Relaxed structures: Mg3N2

In Mg3N2, every Mg atom was replaced by Be or Ca. Each began in the structure of Mg3N2, and the atoms and the lattice relaxed within its symmetry.

Mg3N2 (P63/mmc), relaxed in LDA (ABINIT):
{"group": "P6_3/mmc", "cell": {"a": 3.426, "c": 11.968}, "sites": [["Mg", "2b", 0, 0, 0.25], ["Mg", "4f", "1/3", "2/3", 0.0793], ["N", "2a", 0, 0, 0], ["N", "2c", "1/3", "2/3", 0.25]]}

Ca3N2 (P63/mmc), relaxed in LDA (ABINIT):
{"group": "P6_3/mmc", "cell": {"a": 3.908, "c": 13.505}, "sites": [["Ca", "2b", 0, 0, 0.25], ["Ca", "4f", "1/3", "2/3", 0.0785], ["N", "2a", 0, 0, 0], ["N", "2c", "1/3", "2/3", 0.25]]}
